Relaxed structures: Pb3ZrTi2O9

One point defect at a time was put into Pb3ZrTi2O9: O vacancy (site 1 of 6); O vacancy (site 6 of 6); Pb vacancy (site 3 of 3). The perfect cell has 30 atoms. Its lattice was held, and the atoms relaxed.

A neutral O vacancy (site 1 of 6) in Pb3ZrTi2O9 (P4mm), 30-atom cell, relaxed in PBE:
29
Lattice="-3.9157 3.9157 0 -3.9157 -3.9157 0 3.9157 0 14.1346" pbc="T T T"
Pb -3.916 -3.706 0.561
Pb -3.916 -0.21 0.561
O -5.874 0 2.178
O -1.958 0 2.178
O -3.916 1.958 2.312
Zr -1.934 -1.958 2.807
Zr -1.982 1.958 2.807
O -2.144 -1.958 4.704
O -1.771 1.958 4.704
Pb -3.916 -0.071 5.587
Pb 0 0.071 5.587
O -1.958 0 7.129
O 1.958 0 7.129
O 0 1.958 7.115
O 0 -1.958 7.162
Ti -1.932 -1.958 7.593
Ti -1.984 1.958 7.593
O -1.96 -1.958 9.33
O -1.956 1.958 9.33
Pb -3.916 -0.002 10.121
Pb 0 0.002 10.121
O 0 -1.958 11.643
O -1.958 0 11.666
O 1.958 0 11.666
O 0 1.958 11.687
Ti -1.959 -1.958 12.124
Ti -1.957 1.958 12.124
O -1.875 -1.958 13.867
O 1.875 -1.958 13.867

A neutral O vacancy (site 6 of 6) in Pb3ZrTi2O9 (P4mm), 30-atom cell, spin-polarized, relaxed in PBE:
29
Lattice="-3.9157 3.9157 0 -3.9157 -3.9157 0 3.9157 0 14.1346" pbc="T T T"
Pb -3.936 -0.015 0.486
Pb -0.009 -0.008 0.486
O -3.937 -2.207 2.173
O -5.637 0.004 2.182
O -2.242 0.006 2.196
O -3.935 2.229 2.205
Zr -1.979 -1.955 2.833
Zr -1.975 1.961 2.847
O -1.999 -1.966 4.771
O -1.954 1.967 4.781
Pb -3.934 -0.004 5.596
Pb -0.009 0.018 5.596
O -0.013 -1.952 7.167
O -1.975 0.008 7.166
O 1.943 0.002 7.164
O -0.019 1.961 7.163
Ti -1.969 -1.95 7.585
Ti -1.977 1.962 7.602
O -1.972 -1.952 9.341
O -1.974 1.964 9.368
Pb -3.93 0.009 10.109
Pb -0.013 0.009 10.109
O -0.029 -1.95 11.725
O -1.971 -0.007 11.724
O 1.944 0.023 11.726
O 0.001 1.966 11.725
Ti -1.971 -1.949 12.029
Ti -1.971 1.966 12.151
O -1.972 1.966 13.894

A neutral Pb vacancy (site 3 of 3) in Pb3ZrTi2O9 (P4mm), 30-atom cell, spin-polarized, relaxed in PBE:
{"group": "I4mm", "cell": {"a": 5.538, "c": 28.269}, "sites": [["O", "4b", 0, 0.5, 0.1661], ["O", "4b", 0, 0.5, 0.3327], ["O", "4b", 0, 0.5, 0.4891], ["O", "8c", 0.2422, 0.2422, 0.9146], ["O", "8c", 0.2491, 0.2491, 0.7535], ["O", "8c", 0.2499, 0.2499, 0.0735], ["Pb", "2a", 0, 0, 0.0166], ["Pb", "2a", 0, 0, 0.2021], ["Pb", "2a", 0, 0, 0.5162], ["Pb", "2a", 0, 0, 0.701], ["Pb", "2a", 0, 0, 0.8613], ["Ti", "4b", 0, 0.5, 0.2726], ["Ti", "4b", 0, 0.5, 0.4265], ["Zr", "4b", 0, 0.5, 0.0972]]}
